Mo3PtS5Se3 (P3m1)

This crystal was built from Mo3ReS5Se3 (P3m1; itself made from MoS2 by substitution) by replacing Re by Zr, then replacing Zr by Pt.

The geometry is from r2SCAN+D3(BJ) (VASP, 450 eV cutoff) under symmetry constraints.

Computing times, on virtual CPUs of a shared Intel Xeon server
Method | k-points | One run
r2SCAN+D3(BJ) (VASP) | 11×11×1 | not given
r2SCAN+D3(BJ) (GPAW) | 11×11×1 | 3 min on 8 CPUs
HSEsol (VASP) | 6×6×1 | not given
One run is the wall time to compute the 12-atom cell from scratch, at fixed geometry with those k-points, plus any analysis of its bands, orbitals and charges, which differs between methods.

The formation energy's elemental references include the S8 molecule. The density of states is a broadened average over interpolated bands, and can be 20% or more from the value at the Fermi level itself.

data_Mo3PtS5Se3
_symmetry_space_group_name_H-M 'P3m1'
_symmetry_Int_Tables_number 156
_cell_length_a 3.248
_cell_length_b 3.248
_cell_length_c 24.977
_cell_angle_alpha 90
_cell_angle_beta 90
_cell_angle_gamma 120
loop_
_atom_site_label
_atom_site_fract_x
_atom_site_fract_y
_atom_site_fract_z
S1 0.3333 0.6667 0.3171
S2 0.3333 0.6667 0.4396
S3 0 0 0.0607
S4 0 0 0.6841
S5 0 0 0.5616
Se1 0 0 0.1903
Se2 0.3333 0.6667 0.8088
Se3 0.3333 0.6667 0.9431
Mo1 0 0 0.3784
Mo2 0.3333 0.6667 0.6229
Mo3 0 0 0.876
Pt1 0.3333 0.6667 0.1173

Method | Formation energy (eV/atom) | Volume per atom (Å³) | Density of states within 0.4 eV of E_F (states/eV per atom)
r2SCAN+D3(BJ) | −0.658 | 19.02 | 0.22

It has no band gap in r2SCAN+D3(BJ), and the states at the Fermi level are mainly Pt d and S p. The tight-binding model GFN1-xTB disagrees on the density of states within 0.4 eV of E_F, giving 0.35 states/eV per atom.